Relaxed structures: Zr3GeO8

In Zr3GeO8, one Zr atom in 12 (8-fold site) was replaced by Ti, Sn or La. All runs used one cell of 48 atoms, in which the atoms and the lattice relaxed.

Zr3GeO8 (I-42m), relaxed in r2SCAN+SOC:
{"group": "I-42m", "cell": {"a": 5.015, "c": 10.493}, "sites": [["Ge", "2a", 0, 0, 0], ["O", "8i", 0.1961, 0.1961, 0.6598], ["O", "8i", 0.2132, 0.2132, 0.9113], ["Zr", "2b", 0, 0, 0.5], ["Zr", "4d", 0, 0.5, 0.25]]}

Zr3GeO8 (I-42m), relaxed in HSEsol:
{"group": "I-42m", "cell": {"a": 4.97, "c": 10.356}, "sites": [["Ge", "2a", 0, 0, 0], ["O", "8i", 0.197, 0.197, 0.6586], ["O", "8i", 0.2132, 0.2132, 0.91], ["Zr", "2b", 0, 0, 0.5], ["Zr", "4d", 0, 0.5, 0.25]]}

Ti substituting for Zr (8-fold site) in Zr3GeO8 (I-42m), 1 in 12, relaxed in r2SCAN:
{"group": "I-4m2", "cell": {"a": 7.075, "c": 20.802}, "sites": [["Ge", "4e", 0, 0, 0.2502], ["Ge", "4f", 0, 0.5, 0.0004], ["O", "8i", 0, 0.1872, 0.5764], ["O", "8i", 0, 0.1984, 0.0791], ["O", "8i", 0, 0.2124, 0.7041], ["O", "8i", 0, 0.2133, 0.2057], ["O", "8i", 0, 0.2829, 0.4565], ["O", "8i", 0, 0.2879, 0.9548], ["O", "8i", 0, 0.3036, 0.8299], ["O", "8i", 0, 0.3043, 0.3306], ["Ti", "2b", 0, 0, 0.5], ["Zr", "2a", 0, 0, 0], ["Zr", "2c", 0, 0.5, 0.25], ["Zr", "2d", 0, 0.5, 0.75], ["Zr", "16j", 0.2477, 0.2487, 0.6238]]}

Ti substituting for Zr (8-fold site) in Zr3GeO8 (I-42m), 1 in 12, relaxed in PBEsol:
{"group": "I-4m2", "cell": {"a": 7.053, "c": 20.687}, "sites": [["Ge", "4e", 0, 0, 0.2501], ["Ge", "4f", 0, 0.5, 0.0005], ["O", "8i", 0, 0.1881, 0.5761], ["O", "8i", 0, 0.2, 0.0785], ["O", "8i", 0, 0.2139, 0.7034], ["O", "8i", 0, 0.2147, 0.2049], ["O", "8i", 0, 0.281, 0.4559], ["O", "8i", 0, 0.2865, 0.9541], ["O", "8i", 0, 0.3023, 0.8293], ["O", "8i", 0, 0.3032, 0.3301], ["Ti", "2b", 0, 0, 0.5], ["Zr", "2a", 0, 0, 0], ["Zr", "2c", 0, 0.5, 0.25], ["Zr", "2d", 0, 0.5, 0.75], ["Zr", "16j", 0.2477, 0.2488, 0.6238]]}

Ti substituting for Zr (8-fold site) in Zr3GeO8 (I-42m), 1 in 12, relaxed in r2SCAN+SOC:
{"group": "I-4m2", "cell": {"a": 7.075, "c": 20.8}, "sites": [["Ge", "4e", 0, 0, 0.2502], ["Ge", "4f", 0, 0.5, 0.0004], ["O", "8i", 0, 0.1872, 0.5764], ["O", "8i", 0, 0.1984, 0.0791], ["O", "8i", 0, 0.2124, 0.7041], ["O", "8i", 0, 0.2133, 0.2057], ["O", "8i", 0, 0.2829, 0.4565], ["O", "8i", 0, 0.2879, 0.9548], ["O", "8i", 0, 0.3036, 0.8299], ["O", "8i", 0, 0.3044, 0.3306], ["Ti", "2b", 0, 0, 0.5], ["Zr", "2a", 0, 0, 0], ["Zr", "2c", 0, 0.5, 0.25], ["Zr", "2d", 0, 0.5, 0.75], ["Zr", "16j", 0.2477, 0.2487, 0.6238]]}

Ti substituting for Zr (8-fold site) in Zr3GeO8 (I-42m), 1 in 12, relaxed in HSE06:
{"group": "I-4m2", "cell": {"a": 7.054, "c": 20.714}, "sites": [["Ge", "4e", 0, 0, 0.2502], ["Ge", "4f", 0, 0.5, 0.0005], ["O", "8i", 0, 0.1871, 0.5762], ["O", "8i", 0, 0.1986, 0.079], ["O", "8i", 0, 0.2126, 0.7039], ["O", "8i", 0, 0.2135, 0.2056], ["O", "8i", 0, 0.2827, 0.4564], ["O", "8i", 0, 0.2878, 0.9547], ["O", "8i", 0, 0.3034, 0.8298], ["O", "8i", 0, 0.304, 0.3305], ["Ti", "2b", 0, 0, 0.5], ["Zr", "2a", 0, 0, 0], ["Zr", "2c", 0, 0.5, 0.25], ["Zr", "2d", 0, 0.5, 0.75], ["Zr", "16j", 0.2477, 0.2487, 0.6237]]}

Ti substituting for Zr (8-fold site) in Zr3GeO8 (I-42m), 1 in 12, relaxed in HSEsol:
{"group": "I-4m2", "cell": {"a": 7.01, "c": 20.526}, "sites": [["Ge", "4e", 0, 0, 0.2502], ["Ge", "4f", 0, 0.5, 0.0005], ["O", "8i", 0, 0.1873, 0.5757], ["O", "8i", 0, 0.1995, 0.0784], ["O", "8i", 0, 0.2124, 0.7034], ["O", "8i", 0, 0.2133, 0.205], ["O", "8i", 0, 0.2827, 0.4559], ["O", "8i", 0, 0.2881, 0.9542], ["O", "8i", 0, 0.3026, 0.8293], ["O", "8i", 0, 0.3033, 0.33], ["Ti", "2b", 0, 0, 0.5], ["Zr", "2a", 0, 0, 0], ["Zr", "2c", 0, 0.5, 0.25], ["Zr", "2d", 0, 0.5, 0.75], ["Zr", "16j", 0.2477, 0.2487, 0.6237]]}

Sn substituting for Zr (8-fold site) in Zr3GeO8 (I-42m), 1 in 12, relaxed in r2SCAN:
{"group": "I-4m2", "cell": {"a": 7.09, "c": 20.967}, "sites": [["Ge", "4e", 0, 0, 0.2501], ["Ge", "4f", 0, 0.5, 0.0001], ["O", "8i", 0, 0.1944, 0.5792], ["O", "8i", 0, 0.1963, 0.08], ["O", "8i", 0, 0.2129, 0.7053], ["O", "8i", 0, 0.2132, 0.2058], ["O", "8i", 0, 0.2859, 0.4553], ["O", "8i", 0, 0.2867, 0.9557], ["O", "8i", 0, 0.3041, 0.8299], ["O", "8i", 0, 0.3047, 0.3301], ["Sn", "2b", 0, 0, 0.5], ["Zr", "2a", 0, 0, 0], ["Zr", "2c", 0, 0.5, 0.25], ["Zr", "2d", 0, 0.5, 0.75], ["Zr", "16j", 0.2497, 0.2498, 0.3751]]}

Sn substituting for Zr (8-fold site) in Zr3GeO8 (I-42m), 1 in 12, relaxed in PBEsol:
{"group": "I-4m2", "cell": {"a": 7.07, "c": 20.867}, "sites": [["Ge", "4e", 0, 0, 0.2501], ["Ge", "4f", 0, 0.5, 0.0001], ["O", "8i", 0, 0.1966, 0.5792], ["O", "8i", 0, 0.1973, 0.0796], ["O", "8i", 0, 0.2144, 0.7047], ["O", "8i", 0, 0.2146, 0.2052], ["O", "8i", 0, 0.285, 0.4543], ["O", "8i", 0, 0.2851, 0.9551], ["O", "8i", 0, 0.303, 0.8294], ["O", "8i", 0, 0.3037, 0.3295], ["Sn", "2b", 0, 0, 0.5], ["Zr", "2a", 0, 0, 0], ["Zr", "2c", 0, 0.5, 0.25], ["Zr", "2d", 0, 0.5, 0.75], ["Zr", "16j", 0.2498, 0.2501, 0.375]]}

Sn substituting for Zr (8-fold site) in Zr3GeO8 (I-42m), 1 in 12, relaxed in r2SCAN+SOC:
{"group": "I-4m2", "cell": {"a": 7.089, "c": 20.965}, "sites": [["Ge", "4e", 0, 0, 0.2501], ["Ge", "4f", 0, 0.5, 0.0001], ["O", "8i", 0, 0.1943, 0.5792], ["O", "8i", 0, 0.1963, 0.08], ["O", "8i", 0, 0.2129, 0.7053], ["O", "8i", 0, 0.2132, 0.2059], ["O", "8i", 0, 0.2859, 0.4553], ["O", "8i", 0, 0.2867, 0.9557], ["O", "8i", 0, 0.3042, 0.8299], ["O", "8i", 0, 0.3047, 0.3301], ["Sn", "2b", 0, 0, 0.5], ["Zr", "2a", 0, 0, 0], ["Zr", "2c", 0, 0.5, 0.25], ["Zr", "2d", 0, 0.5, 0.75], ["Zr", "16j", 0.2497, 0.2498, 0.3751]]}

Sn substituting for Zr (8-fold site) in Zr3GeO8 (I-42m), 1 in 12, relaxed in HSE06:
{"group": "I-4m2", "cell": {"a": 7.069, "c": 20.886}, "sites": [["Ge", "4e", 0, 0, 0.2501], ["Ge", "4f", 0, 0.5, 0.0001], ["O", "8i", 0, 0.1947, 0.5791], ["O", "8i", 0, 0.1966, 0.0799], ["O", "8i", 0, 0.2132, 0.7052], ["O", "8i", 0, 0.2134, 0.2057], ["O", "8i", 0, 0.2858, 0.4552], ["O", "8i", 0, 0.2865, 0.9556], ["O", "8i", 0, 0.3039, 0.8298], ["O", "8i", 0, 0.3044, 0.33], ["Sn", "2b", 0, 0, 0.5], ["Zr", "2a", 0, 0, 0], ["Zr", "2c", 0, 0.5, 0.25], ["Zr", "2d", 0, 0.5, 0.75], ["Zr", "16j", 0.2497, 0.2498, 0.3751]]}

Sn substituting for Zr (8-fold site) in Zr3GeO8 (I-42m), 1 in 12, relaxed in HSEsol:
{"group": "I-4m2", "cell": {"a": 7.026, "c": 20.69}, "sites": [["Ge", "4e", 0, 0, 0.2501], ["Ge", "4f", 0, 0.5, 0.0002], ["O", "8i", 0, 0.195, 0.5786], ["O", "8i", 0, 0.1972, 0.0794], ["O", "8i", 0, 0.213, 0.7047], ["O", "8i", 0, 0.2132, 0.2052], ["O", "8i", 0, 0.2861, 0.4547], ["O", "8i", 0, 0.2867, 0.9551], ["O", "8i", 0, 0.3032, 0.8293], ["O", "8i", 0, 0.3037, 0.3295], ["Sn", "2b", 0, 0, 0.5], ["Zr", "2a", 0, 0, 0], ["Zr", "2c", 0, 0.5, 0.25], ["Zr", "2d", 0, 0.5, 0.75], ["Zr", "16j", 0.2497, 0.2498, 0.3751]]}

La substituting for Zr (8-fold site) in Zr3GeO8 (I-42m), 1 in 12, relaxed in r2SCAN:
{"group": "I-4m2", "cell": {"a": 7.132, "c": 21.397}, "sites": [["Ge", "4e", 0, 0, 0.2486], ["Ge", "4f", 0, 0.5, 0.0034], ["La", "2b", 0, 0, 0.5], ["O", "8i", 0, 0.1865, 0.0823], ["O", "8i", 0, 0.2127, 0.205], ["O", "8i", 0, 0.2137, 0.709], ["O", "8i", 0, 0.216, 0.587], ["O", "8i", 0, 0.2869, 0.9603], ["O", "8i", 0, 0.3012, 0.3262], ["O", "8i", 0, 0.3013, 0.447], ["O", "8i", 0, 0.3046, 0.8302], ["Zr", "2a", 0, 0, 0], ["Zr", "2c", 0, 0.5, 0.25], ["Zr", "2d", 0, 0.5, 0.75], ["Zr", "16j", 0.2468, 0.2506, 0.1274]]}

La substituting for Zr (8-fold site) in Zr3GeO8 (I-42m), 1 in 12, relaxed in PBEsol:
{"group": "I-4m2", "cell": {"a": 7.111, "c": 21.223}, "sites": [["Ge", "4e", 0, 0, 0.2488], ["Ge", "4f", 0, 0.5, 0.0028], ["La", "2b", 0, 0, 0.5], ["O", "8i", 0, 0.1877, 0.0817], ["O", "8i", 0, 0.2142, 0.2044], ["O", "8i", 0, 0.2148, 0.7079], ["O", "8i", 0, 0.2178, 0.5859], ["O", "8i", 0, 0.2851, 0.959], ["O", "8i", 0, 0.2999, 0.3259], ["O", "8i", 0, 0.3, 0.4467], ["O", "8i", 0, 0.3036, 0.8296], ["Zr", "2a", 0, 0, 0], ["Zr", "2c", 0, 0.5, 0.25], ["Zr", "2d", 0, 0.5, 0.75], ["Zr", "16j", 0.2468, 0.2504, 0.1271]]}

La substituting for Zr (8-fold site) in Zr3GeO8 (I-42m), 1 in 12, relaxed in r2SCAN+SOC:
{"group": "I-4m2", "cell": {"a": 7.132, "c": 21.395}, "sites": [["Ge", "4e", 0, 0, 0.2486], ["Ge", "4f", 0, 0.5, 0.0034], ["La", "2b", 0, 0, 0.5], ["O", "8i", 0, 0.1865, 0.0823], ["O", "8i", 0, 0.2127, 0.205], ["O", "8i", 0, 0.2137, 0.709], ["O", "8i", 0, 0.2159, 0.5869], ["O", "8i", 0, 0.2868, 0.9602], ["O", "8i", 0, 0.3012, 0.3262], ["O", "8i", 0, 0.3013, 0.447], ["O", "8i", 0, 0.3046, 0.8302], ["Zr", "2a", 0, 0, 0], ["Zr", "2c", 0, 0.5, 0.25], ["Zr", "2d", 0, 0.5, 0.75], ["Zr", "16j", 0.2468, 0.2506, 0.1274]]}

La substituting for Zr (8-fold site) in Zr3GeO8 (I-42m), 1 in 12, relaxed in HSE06:
{"group": "I-4m2", "cell": {"a": 7.105, "c": 21.381}, "sites": [["Ge", "4e", 0, 0, 0.2486], ["Ge", "4f", 0, 0.5, 0.0039], ["La", "2b", 0, 0, 0.5], ["O", "8i", 0, 0.1862, 0.0825], ["O", "8i", 0, 0.213, 0.2048], ["O", "8i", 0, 0.2142, 0.7091], ["O", "8i", 0, 0.2162, 0.587], ["O", "8i", 0, 0.2866, 0.9609], ["O", "8i", 0, 0.3005, 0.3259], ["O", "8i", 0, 0.3012, 0.4465], ["O", "8i", 0, 0.3044, 0.8303], ["Zr", "2a", 0, 0, 0], ["Zr", "2c", 0, 0.5, 0.25], ["Zr", "2d", 0, 0.5, 0.75], ["Zr", "16j", 0.2475, 0.251, 0.1281]]}
